Relaxed structures: BaBi2Al2O7

In BaBi2Al2O7, one Bi atom in 8 was replaced by Ge, As or Sn. All runs used one cell of 48 atoms, in which the atoms and the lattice relaxed.

BaBi2Al2O7 (R32), relaxed in r2SCAN+D3(BJ)-ATM:
{"group": "R32", "cell": {"a": 5.507, "c": 24.03}, "sites": [["Al", "6c", 0, 0, 0.4278], ["Ba", "3a", 0, 0, 0], ["Bi", "6c", 0, 0, 0.2164], ["O", "3b", 0, 0, 0.5], ["O", "18f", 0.008, 0.3955, 0.0702]]}

Ge substituting for Bi in BaBi2Al2O7 (R32), 1 in 8, spin-polarized, relaxed in HSE06:
{"group": "R3", "cell": {"a": 11.009, "c": 24.28}, "sites": [["Al", "3a", 0, 0, 0.0705], ["Al", "3a", 0, 0, 0.9275], ["Al", "9b", 0.0007, 0.5006, 0.9281], ["Al", "9b", 0.1659, 0.3368, 0.4038], ["Ba", "3a", 0, 0, 0.5005], ["Ba", "9b", 0.1675, 0.3359, 0.8336], ["Bi", "3a", 0, 0, 0.2814], ["Bi", "9b", 0.0006, 0.501, 0.2829], ["Bi", "9b", 0.1636, 0.829, 0.0507], ["Ge", "3a", 0, 0, 0.7351], ["O", "3a", 0, 0, 0.9991], ["O", "9b", 0.0024, 0.3061, 0.4284], ["O", "9b", 0.0083, 0.5076, 0.9995], ["O", "9b", 0.0083, 0.8015, 0.4312], ["O", "9b", 0.024, 0.8628, 0.095], ["O", "9b", 0.0307, 0.3598, 0.2378], ["O", "9b", 0.0324, 0.8616, 0.2355], ["O", "9b", 0.1402, 0.6714, 0.2373], ["O", "9b", 0.1629, 0.1359, 0.9034], ["O", "9b", 0.1638, 0.1293, 0.7616]]}

Ge substituting for Bi in BaBi2Al2O7 (R32), 1 in 8, spin-polarized, relaxed in PBEsol:
{"group": "R3", "cell": {"a": 10.966, "c": 24.102}, "sites": [["Al", "3a", 0, 0, 0.0694], ["Al", "3a", 0, 0, 0.925], ["Al", "9b", 0.0013, 0.5012, 0.9281], ["Al", "9b", 0.1667, 0.3358, 0.4051], ["Ba", "3a", 0, 0, 0.5015], ["Ba", "9b", 0.1677, 0.3375, 0.8332], ["Bi", "3a", 0, 0, 0.2812], ["Bi", "9b", 0.1645, 0.8274, 0.0498], ["Bi", "9b", 0.1653, 0.8303, 0.6174], ["Ge", "3a", 0, 0, 0.7347], ["O", "3a", 0, 0, 0.9973], ["O", "9b", 0.0031, 0.3099, 0.4286], ["O", "9b", 0.0072, 0.803, 0.4338], ["O", "9b", 0.015, 0.5172, 0.0001], ["O", "9b", 0.0208, 0.8595, 0.0941], ["O", "9b", 0.0265, 0.356, 0.239], ["O", "9b", 0.0315, 0.8605, 0.2334], ["O", "9b", 0.1439, 0.6714, 0.2377], ["O", "9b", 0.1635, 0.1392, 0.9013], ["O", "9b", 0.1637, 0.1335, 0.7622]]}

Ge substituting for Bi in BaBi2Al2O7 (R32), 1 in 8, spin-polarized, relaxed in r2SCAN:
{"group": "R3", "cell": {"a": 11.006, "c": 24.16}, "sites": [["Al", "3a", 0, 0, 0.0705], ["Al", "3a", 0, 0, 0.9269], ["Al", "9b", 0.0007, 0.5007, 0.9278], ["Al", "9b", 0.1661, 0.3367, 0.4043], ["Ba", "3a", 0, 0, 0.5004], ["Ba", "9b", 0.1676, 0.3358, 0.8334], ["Bi", "3a", 0, 0, 0.282], ["Bi", "9b", 0.0004, 0.501, 0.2837], ["Bi", "9b", 0.1639, 0.8289, 0.0498], ["Ge", "3a", 0, 0, 0.7351], ["O", "3a", 0, 0, 0.9987], ["O", "9b", 0.0025, 0.3064, 0.4286], ["O", "9b", 0.008, 0.801, 0.4318], ["O", "9b", 0.0088, 0.5089, 0.9996], ["O", "9b", 0.024, 0.8626, 0.0949], ["O", "9b", 0.0304, 0.3596, 0.2378], ["O", "9b", 0.0326, 0.8618, 0.235], ["O", "9b", 0.1402, 0.6712, 0.237], ["O", "9b", 0.1632, 0.1359, 0.9028], ["O", "9b", 0.1637, 0.1293, 0.7622]]}

Ge substituting for Bi in BaBi2Al2O7 (R32), 1 in 8, spin-polarized, relaxed in r2SCAN+D3(BJ)-ATM:
{"group": "R3", "cell": {"a": 10.976, "c": 24.024}, "sites": [["Al", "3a", 0, 0, 0.0707], ["Al", "3a", 0, 0, 0.9264], ["Al", "9b", 0.0008, 0.5008, 0.9276], ["Al", "9b", 0.1662, 0.3365, 0.4047], ["Ba", "3a", 0, 0, 0.5005], ["Ba", "9b", 0.1676, 0.3359, 0.8334], ["Bi", "3a", 0, 0, 0.2822], ["Bi", "9b", 0.0003, 0.5011, 0.2842], ["Bi", "9b", 0.1641, 0.8288, 0.0495], ["Ge", "3a", 0, 0, 0.7346], ["O", "3a", 0, 0, 0.9986], ["O", "9b", 0.0024, 0.3066, 0.4287], ["O", "9b", 0.0074, 0.8009, 0.4322], ["O", "9b", 0.0099, 0.5102, 0.9996], ["O", "9b", 0.024, 0.8623, 0.0949], ["O", "9b", 0.0299, 0.3594, 0.2379], ["O", "9b", 0.0325, 0.862, 0.2346], ["O", "9b", 0.1405, 0.6709, 0.2371], ["O", "9b", 0.1635, 0.1299, 0.7622], ["O", "9b", 0.1636, 0.1363, 0.9026]]}

As substituting for Bi in BaBi2Al2O7 (R32), 1 in 8, relaxed in HSE06:
{"group": "R3", "cell": {"a": 10.985, "c": 24.278}, "sites": [["Al", "3a", 0, 0, 0.0715], ["Al", "3a", 0, 0, 0.9286], ["Al", "9b", 0.001, 0.5025, 0.9279], ["Al", "9b", 0.1632, 0.339, 0.4038], ["As", "3a", 0, 0, 0.7267], ["Ba", "3a", 0, 0, 0.5003], ["Ba", "9b", 0.0048, 0.5024, 0.5001], ["Bi", "3a", 0, 0, 0.2814], ["Bi", "9b", 0.0003, 0.5085, 0.7176], ["Bi", "9b", 0.0026, 0.4995, 0.2831], ["O", "3a", 0, 0, 0], ["O", "9b", 0.0054, 0.5058, 0.9995], ["O", "9b", 0.0122, 0.7993, 0.4319], ["O", "9b", 0.0181, 0.8584, 0.0953], ["O", "9b", 0.0277, 0.8573, 0.2363], ["O", "9b", 0.0299, 0.361, 0.0947], ["O", "9b", 0.0314, 0.3583, 0.2373], ["O", "9b", 0.14, 0.6702, 0.237], ["O", "9b", 0.1577, 0.1141, 0.7619], ["O", "9b", 0.1638, 0.1337, 0.9041]]}

As substituting for Bi in BaBi2Al2O7 (R32), 1 in 8, relaxed in PBEsol:
{"group": "R3", "cell": {"a": 10.941, "c": 24.116}, "sites": [["Al", "3a", 0, 0, 0.0719], ["Al", "3a", 0, 0, 0.9277], ["Al", "9b", 0.0014, 0.5039, 0.9273], ["Al", "9b", 0.1638, 0.3383, 0.4045], ["As", "3a", 0, 0, 0.7267], ["Ba", "3a", 0, 0, 0.5002], ["Ba", "9b", 0.0055, 0.5023, 0.4999], ["Bi", "3a", 0, 0, 0.2814], ["Bi", "9b", 0.0025, 0.4994, 0.2842], ["Bi", "9b", 0.1578, 0.8241, 0.05], ["O", "3a", 0, 0, 0.9997], ["O", "9b", 0.0077, 0.5125, 0.9996], ["O", "9b", 0.0113, 0.802, 0.4334], ["O", "9b", 0.0148, 0.8549, 0.0955], ["O", "9b", 0.0243, 0.8541, 0.2348], ["O", "9b", 0.026, 0.3573, 0.0945], ["O", "9b", 0.0282, 0.3542, 0.2376], ["O", "9b", 0.143, 0.6696, 0.2365], ["O", "9b", 0.158, 0.1178, 0.7631], ["O", "9b", 0.1645, 0.1361, 0.9032]]}

As substituting for Bi in BaBi2Al2O7 (R32), 1 in 8, relaxed in r2SCAN:
{"group": "R3", "cell": {"a": 10.983, "c": 24.152}, "sites": [["Al", "3a", 0, 0, 0.0721], ["Al", "3a", 0, 0, 0.9285], ["Al", "9b", 0.0012, 0.5034, 0.9274], ["Al", "9b", 0.1629, 0.3388, 0.4041], ["As", "3a", 0, 0, 0.7265], ["Ba", "3a", 0, 0, 0.4999], ["Ba", "9b", 0.0065, 0.5035, 0.5], ["Bi", "3a", 0, 0, 0.2821], ["Bi", "9b", 0.0005, 0.5091, 0.7167], ["Bi", "9b", 0.0033, 0.4989, 0.284], ["O", "3a", 0, 0, 0.0002], ["O", "9b", 0.0052, 0.5065, 0.9994], ["O", "9b", 0.0121, 0.799, 0.4323], ["O", "9b", 0.0175, 0.8577, 0.0956], ["O", "9b", 0.0262, 0.8561, 0.236], ["O", "9b", 0.03, 0.3607, 0.0948], ["O", "9b", 0.0317, 0.3577, 0.2369], ["O", "9b", 0.1398, 0.6696, 0.2366], ["O", "9b", 0.1578, 0.1134, 0.7625], ["O", "9b", 0.1644, 0.1326, 0.9039]]}

As substituting for Bi in BaBi2Al2O7 (R32), 1 in 8, relaxed in r2SCAN+D3(BJ)-ATM:
{"group": "R3", "cell": {"a": 10.952, "c": 24.016}, "sites": [["Al", "3a", 0, 0, 0.0725], ["Al", "3a", 0, 0, 0.9283], ["Al", "9b", 0.0014, 0.5039, 0.9271], ["Al", "9b", 0.1628, 0.3385, 0.4043], ["As", "3a", 0, 0, 0.7263], ["Ba", "3a", 0, 0, 0.4998], ["Ba", "9b", 0.0072, 0.5038, 0.4999], ["Bi", "3a", 0, 0, 0.2824], ["Bi", "9b", 0.0007, 0.5095, 0.7163], ["Bi", "9b", 0.0036, 0.4988, 0.2844], ["O", "3a", 0, 0, 0.0003], ["O", "9b", 0.0056, 0.5076, 0.9994], ["O", "9b", 0.0117, 0.7991, 0.4326], ["O", "9b", 0.017, 0.857, 0.0957], ["O", "9b", 0.0254, 0.8557, 0.2358], ["O", "9b", 0.0299, 0.3601, 0.0948], ["O", "9b", 0.0314, 0.3573, 0.2369], ["O", "9b", 0.1399, 0.6691, 0.2365], ["O", "9b", 0.1578, 0.1135, 0.7626], ["O", "9b", 0.1649, 0.1326, 0.9038]]}

Sn substituting for Bi in BaBi2Al2O7 (R32), 1 in 8, spin-polarized, relaxed in HSE06:
{"group": "R3", "cell": {"a": 11.055, "c": 24.255}, "sites": [["Al", "3a", 0, 0, 0.0701], ["Al", "3a", 0, 0, 0.9268], ["Al", "9b", 0.0009, 0.4991, 0.9286], ["Al", "9b", 0.0019, 0.5032, 0.0713], ["Ba", "3a", 0, 0, 0.5014], ["Ba", "9b", 0.1698, 0.3414, 0.8335], ["Bi", "3a", 0, 0, 0.2815], ["Bi", "9b", 0.1652, 0.83, 0.6159], ["Bi", "9b", 0.1656, 0.3357, 0.051], ["O", "3a", 0, 0, 0.9986], ["O", "9b", 0.0025, 0.8052, 0.4305], ["O", "9b", 0.0077, 0.3082, 0.4295], ["O", "9b", 0.0111, 0.5075, 0.9999], ["O", "9b", 0.0308, 0.3617, 0.2382], ["O", "9b", 0.0313, 0.8685, 0.0953], ["O", "9b", 0.0364, 0.8652, 0.2352], ["O", "9b", 0.1402, 0.6725, 0.2383], ["O", "9b", 0.1618, 0.1372, 0.9029], ["O", "9b", 0.1736, 0.1473, 0.7611], ["Sn", "3a", 0, 0, 0.7279]]}

Sn substituting for Bi in BaBi2Al2O7 (R32), 1 in 8, spin-polarized, relaxed in PBEsol:
{"group": "R3", "cell": {"a": 11.011, "c": 24.092}, "sites": [["Al", "3a", 0, 0, 0.0697], ["Al", "3a", 0, 0, 0.925], ["Al", "9b", 0.0015, 0.4992, 0.9283], ["Al", "9b", 0.0027, 0.5041, 0.0723], ["Ba", "3a", 0, 0, 0.5022], ["Ba", "9b", 0.1698, 0.3422, 0.8333], ["Bi", "3a", 0, 0, 0.2816], ["Bi", "9b", 0.1647, 0.828, 0.617], ["Bi", "9b", 0.1669, 0.3373, 0.0501], ["O", "3a", 0, 0, 0.9974], ["O", "9b", 0.0019, 0.8071, 0.4326], ["O", "9b", 0.0078, 0.3115, 0.4299], ["O", "9b", 0.0167, 0.5137, 0.0003], ["O", "9b", 0.027, 0.3586, 0.2387], ["O", "9b", 0.0277, 0.8648, 0.095], ["O", "9b", 0.0353, 0.864, 0.2334], ["O", "9b", 0.1434, 0.6727, 0.2383], ["O", "9b", 0.1621, 0.1406, 0.9013], ["O", "9b", 0.1736, 0.1506, 0.7617], ["Sn", "3a", 0, 0, 0.7273]]}

Sn substituting for Bi in BaBi2Al2O7 (R32), 1 in 8, spin-polarized, relaxed in r2SCAN:
{"group": "R3", "cell": {"a": 11.052, "c": 24.138}, "sites": [["Al", "3a", 0, 0, 0.0703], ["Al", "3a", 0, 0, 0.9263], ["Al", "9b", 0.0007, 0.4985, 0.9282], ["Al", "9b", 0.0018, 0.5035, 0.0718], ["Ba", "3a", 0, 0, 0.5014], ["Ba", "9b", 0.17, 0.3419, 0.8335], ["Bi", "3a", 0, 0, 0.2821], ["Bi", "9b", 0.1645, 0.8291, 0.6169], ["Bi", "9b", 0.1653, 0.336, 0.0501], ["O", "3a", 0, 0, 0.9984], ["O", "9b", 0.0021, 0.8048, 0.431], ["O", "9b", 0.0081, 0.3084, 0.4298], ["O", "9b", 0.0114, 0.5082, 0], ["O", "9b", 0.0303, 0.3621, 0.2382], ["O", "9b", 0.0319, 0.8688, 0.0955], ["O", "9b", 0.0378, 0.8666, 0.2346], ["O", "9b", 0.1402, 0.6727, 0.238], ["O", "9b", 0.1618, 0.1379, 0.9026], ["O", "9b", 0.1732, 0.1476, 0.7614], ["Sn", "3a", 0, 0, 0.727]]}

Sn substituting for Bi in BaBi2Al2O7 (R32), 1 in 8, spin-polarized, relaxed in r2SCAN+D3(BJ)-ATM:
{"group": "R3", "cell": {"a": 11.021, "c": 24.009}, "sites": [["Al", "3a", 0, 0, 0.0706], ["Al", "3a", 0, 0, 0.9261], ["Al", "9b", 0.0006, 0.4982, 0.9279], ["Al", "9b", 0.0017, 0.5039, 0.072], ["Ba", "3a", 0, 0, 0.5013], ["Ba", "9b", 0.1701, 0.3422, 0.8336], ["Bi", "3a", 0, 0, 0.2826], ["Bi", "9b", 0.1639, 0.8286, 0.6173], ["Bi", "9b", 0.165, 0.336, 0.0497], ["O", "3a", 0, 0, 0.9984], ["O", "9b", 0.0015, 0.8049, 0.431], ["O", "9b", 0.0081, 0.3087, 0.4299], ["O", "9b", 0.0108, 0.5086, 0], ["O", "9b", 0.0297, 0.3622, 0.2382], ["O", "9b", 0.0322, 0.8686, 0.0957], ["O", "9b", 0.0381, 0.8671, 0.2344], ["O", "9b", 0.14, 0.6725, 0.2375], ["O", "9b", 0.162, 0.1386, 0.9025], ["O", "9b", 0.173, 0.1482, 0.7618], ["Sn", "3a", 0, 0, 0.7271]]}
